Relaxed structures: Au

In pure Au, every Au atom was replaced by Co, Ni or Pt. Each began in the structure of Au, and the atoms and the lattice relaxed within its symmetry.

Ni (Fm-3m), spin-polarized, relaxed in LAK (VASP):
{"group": "Fm-3m", "cell": {"a": 3.547}, "sites": [["Ni", "4a", 0, 0, 0]]}

Ni (Fm-3m), spin-polarized, relaxed in PBE (SIESTA):
{"group": "Fm-3m", "cell": {"a": 3.507}, "sites": [["Ni", "4a", 0, 0, 0]]}
